Relaxed structures: BaO6Cl2

In BaO6Cl2, one O atom in 24 (site 2 of 3) was replaced by N, F or S. All runs used one cell of 36 atoms, in which the atoms and the lattice relaxed.

BaO6Cl2 (Fdd2), relaxed in r2SCAN+D3(BJ):
{"group": "Fdd2", "cell": {"a": 11.749, "b": 13.404, "c": 7.629}, "sites": [["Ba", "8a", 0, 0, 0.9993], ["Cl", "16b", 0.0509, 0.2297, 0.6907], ["O", "16b", 0.0232, 0.3582, 0.2323], ["O", "16b", 0.0323, 0.1925, 0.129], ["O", "16b", 0.1215, 0.2021, 0.5388]]}

N substituting for O (site 2 of 3) in BaO6Cl2 (Fdd2), 1 in 24, spin-polarized, relaxed in HSE06:
36
Lattice="-0.0244 0.0126 7.8109 5.9669 -6.701 -0.0297 6.0043 6.734 -0.0078" pbc="T T T"
O 2.771 -1.399 0.111
O 9.18 1.511 0.114
Cl 3.595 -0.21 0.449
Cl 8.38 0.313 0.465
O 9.401 -0.708 0.852
O 2.593 0.817 0.864
O 4.384 -0.539 1.635
O 7.614 0.624 1.673
Ba 3.072 3.412 1.895
O 5.781 4.813 2.045
O 6.071 -4.999 2.147
Cl 6.612 3.649 2.44
Cl 5.413 -3.71 2.53
O 5.612 2.616 2.844
N 6.382 -2.634 2.871
O 4.421 -4.036 3.583
O 7.35 4.021 3.646
Ba 5.97 0.031 3.867
O 8.775 -1.421 4.009
O 3.193 1.485 4
Cl 9.56 -0.217 4.375
Cl 2.379 0.295 4.357
O 3.388 -0.716 4.797
O 8.532 0.767 4.829
O 10.368 -0.553 5.55
O 1.58 0.639 5.533
Ba 2.966 -3.328 5.832
O 5.734 -1.895 5.966
O 6.191 1.944 5.965
Cl 6.558 -3.07 6.341
Cl 5.388 3.14 6.312
O 5.556 -4.092 6.769
O 6.402 4.142 6.756
O 7.335 -2.713 7.526
O 4.58 2.807 7.486
Ba -0.007 0.004 7.774

N substituting for O (site 2 of 3) in BaO6Cl2 (Fdd2), 1 in 24, spin-polarized, relaxed in PBEsol:
36
Lattice="-0.0223 0.0129 7.6986 5.8895 -6.6759 -0.0282 5.9171 6.7004 -0.006" pbc="T T T"
O 2.682 -1.413 0.097
O 9.126 1.501 0.106
Cl 3.54 -0.213 0.414
Cl 8.269 0.313 0.457
O 9.275 -0.737 0.884
O 2.534 0.834 0.853
O 4.361 -0.55 1.6
O 7.479 0.671 1.659
Ba 2.993 3.383 1.879
O 5.644 4.814 2.018
O 6.126 -4.971 2.109
Cl 6.505 3.633 2.384
Cl 5.389 -3.701 2.523
N 6.284 -2.562 2.84
O 5.501 2.593 2.836
O 4.374 -4.114 3.556
O 7.302 4.015 3.574
Ba 5.88 0.037 3.817
O 8.581 -1.437 3.943
O 3.197 1.481 3.933
Cl 9.417 -0.236 4.302
Cl 2.341 0.287 4.271
O 3.343 -0.743 4.754
O 8.4 0.775 4.795
O 1.499 0.657 5.434
O 10.254 -0.608 5.469
Ba 2.928 -3.319 5.756
O 5.591 -1.882 5.859
O 6.163 1.921 5.88
Cl 6.465 -3.056 6.219
Cl 5.315 3.118 6.217
O 5.475 -4.096 6.704
O 6.325 4.146 6.687
O 7.29 -2.662 7.383
O 4.484 2.76 7.39
Ba -0.015 0.005 7.665

N substituting for O (site 2 of 3) in BaO6Cl2 (Fdd2), 1 in 24, spin-polarized, relaxed in r2SCAN:
36
Lattice="-0.0241 0.0115 7.6661 5.9295 -6.7464 -0.0279 5.9411 6.7569 -0.0087" pbc="T T T"
O 2.712 -1.411 0.108
O 9.184 1.482 0.126
Cl 3.563 -0.209 0.395
Cl 8.318 0.306 0.466
O 2.569 0.835 0.834
O 9.302 -0.749 0.897
O 4.399 -0.526 1.565
O 7.525 0.67 1.655
Ba 2.99 3.403 1.881
O 5.675 4.837 2.025
O 6.188 -4.993 2.117
Cl 6.531 3.653 2.359
Cl 5.401 -3.749 2.492
N 6.266 -2.583 2.801
O 5.538 2.619 2.82
O 4.424 -4.175 3.543
O 7.349 4.017 3.53
Ba 5.901 0.044 3.821
O 8.611 -1.452 3.947
O 3.202 1.466 3.928
Cl 2.344 0.275 4.245
Cl 9.455 -0.26 4.286
O 3.331 -0.755 4.73
O 8.461 0.758 4.783
O 10.298 -0.631 5.439
O 1.495 0.639 5.393
Ba 2.951 -3.362 5.744
O 5.625 -1.928 5.843
O 6.193 1.957 5.87
Cl 6.503 -3.098 6.175
Cl 5.343 3.15 6.186
O 6.338 4.182 6.649
O 5.535 -4.131 6.691
O 7.362 -2.705 7.303
O 4.512 2.8 7.352
Ba -0.019 0.005 7.65

N substituting for O (site 2 of 3) in BaO6Cl2 (Fdd2), 1 in 24, spin-polarized, relaxed in r2SCAN+D3(BJ):
36
Lattice="-0.0325 0.0084 7.5932 5.899 -6.7349 -0.0315 5.893 6.7299 -0.0178" pbc="T T T"
O 2.71 -1.415 0.11
O 9.149 1.481 0.138
Cl 3.552 -0.196 0.348
Cl 8.26 0.321 0.481
O 2.556 0.836 0.806
O 9.225 -0.749 0.909
O 4.433 -0.482 1.491
O 7.483 0.707 1.672
Ba 8.839 -3.348 1.833
O 5.625 4.828 2.014
O 6.183 -4.986 2.099
Cl 6.474 3.631 2.315
Cl 5.347 -3.765 2.451
N 6.173 -2.563 2.731
O 5.481 2.61 2.8
O 4.398 -4.211 3.518
O 7.332 3.978 3.462
Ba 5.845 0.042 3.79
O 8.509 -1.48 3.913
O 3.163 1.459 3.892
Cl 9.374 -0.301 4.248
Cl 2.302 0.264 4.181
O 3.283 -0.766 4.674
O 8.402 0.723 4.768
O 1.433 0.617 5.317
O 10.229 -0.695 5.383
Ba 2.936 -3.363 5.697
O 5.572 -1.935 5.771
O 6.149 1.931 5.826
Cl 6.468 -3.099 6.081
Cl 5.295 3.127 6.122
O 5.523 -4.127 6.643
O 6.286 4.162 6.58
O 7.366 -2.687 7.17
O 4.458 2.786 7.285
Ba 5.864 6.726 7.57

F substituting for O (site 2 of 3) in BaO6Cl2 (Fdd2), 1 in 24, spin-polarized, relaxed in PBEsol:
36
Lattice="0.0419 0.0381 7.8615 5.7631 -6.5233 -0.0007 6.0162 6.7483 0.0641" pbc="T T T"
O 9.117 1.61 0.1
O 2.671 -1.388 0.161
Cl 3.493 -0.168 0.53
Cl 8.242 0.434 0.468
O 9.24 -0.617 0.909
O 2.457 0.829 1.01
O 4.323 -0.538 1.698
O 7.461 0.827 1.659
Ba 8.8 -3.091 2.036
O 5.66 -4.769 2.071
Cl 4.765 -3.573 2.07
O 5.71 4.867 2.172
Cl 6.571 3.744 2.69
F 6.657 -2.181 2.868
O 5.587 2.661 3.056
O 4.062 -3.341 3.354
Ba 6.045 -0.004 3.887
O 7.184 4.219 3.96
O 8.785 -1.214 4.145
O 3.221 1.546 4.094
Cl 9.63 -0.017 4.449
Cl 2.42 0.328 4.449
O 8.623 1.071 4.769
O 3.459 -0.693 4.86
O 10.371 -0.304 5.702
O 1.632 0.644 5.669
Ba 2.908 -3.205 5.905
O 5.678 -1.811 5.995
O 6.279 1.911 6.111
Cl 6.492 -2.994 6.44
Cl 5.432 3.083 6.507
O 5.434 -4.004 6.866
O 6.446 4.107 7.013
O 7.226 -2.606 7.664
O 4.612 2.693 7.677
Ba 6.081 6.668 7.874

F substituting for O (site 2 of 3) in BaO6Cl2 (Fdd2), 1 in 24, spin-polarized, relaxed in r2SCAN:
36
Lattice="0.0574 0.0403 7.8439 5.7724 -6.5762 0.009 6.0403 6.8156 0.0772" pbc="T T T"
O 9.137 1.587 0.106
O 2.697 -1.395 0.19
Cl 3.511 -0.173 0.537
Cl 8.259 0.418 0.457
O 9.239 -0.626 0.919
O 2.483 0.822 1.011
O 7.458 0.815 1.625
O 4.345 -0.524 1.698
Cl 4.753 -3.577 2.039
O 5.657 -4.755 2.081
Ba 8.812 -3.125 2.073
O 5.742 4.906 2.191
Cl 6.605 3.794 2.707
F 6.672 -2.206 2.94
O 5.638 2.705 3.062
O 4.049 -3.312 3.304
Ba 6.069 0.013 3.91
O 7.201 4.27 3.975
O 3.266 1.527 4.109
O 8.844 -1.188 4.156
Cl 9.689 0.005 4.429
Cl 2.446 0.325 4.447
O 8.698 1.099 4.735
O 3.457 -0.708 4.859
O 10.435 -0.261 5.675
O 1.658 0.647 5.656
Ba 2.925 -3.239 5.907
O 5.698 -1.827 6.031
O 6.311 1.96 6.116
Cl 6.519 -3.005 6.448
Cl 5.458 3.122 6.504
O 5.48 -4.032 6.848
O 6.452 4.143 7.024
O 7.241 -2.637 7.676
O 4.63 2.723 7.655
Ba 6.115 6.736 7.883

F substituting for O (site 2 of 3) in BaO6Cl2 (Fdd2), 1 in 24, spin-polarized, relaxed in r2SCAN+D3(BJ):
36
Lattice="0.0706 0.0301 7.7631 5.723 -6.5448 0.0272 6.008 6.8001 0.0782" pbc="T T T"
O 9.068 1.579 0.106
O 2.676 -1.403 0.211
Cl 8.186 0.402 0.421
Cl 3.49 -0.174 0.535
O 9.159 -0.633 0.916
O 2.466 0.811 1.034
O 7.34 0.79 1.556
O 4.356 -0.518 1.674
Cl 4.696 -3.539 1.998
O 5.56 -4.744 2.103
Ba 8.757 -3.118 2.087
O 5.702 4.901 2.178
Cl 6.581 3.807 2.703
F 6.613 -2.238 2.983
O 5.632 2.7 3.042
O 3.936 -3.235 3.221
Ba 6.043 0.017 3.889
O 7.143 4.298 3.98
O 8.795 -1.187 4.149
O 3.293 1.528 4.092
Cl 9.656 0.01 4.352
Cl 2.45 0.34 4.425
O 8.679 1.122 4.631
O 3.444 -0.712 4.826
O 10.427 -0.211 5.589
O 1.678 0.672 5.639
Ba 2.918 -3.237 5.857
O 5.665 -1.799 6.012
O 6.306 1.942 6.055
Cl 6.49 -2.984 6.398
Cl 5.435 3.094 6.438
O 5.456 -4.013 6.801
O 6.411 4.115 6.985
O 7.23 -2.633 7.62
O 4.59 2.673 7.568
Ba 6.089 6.713 7.819
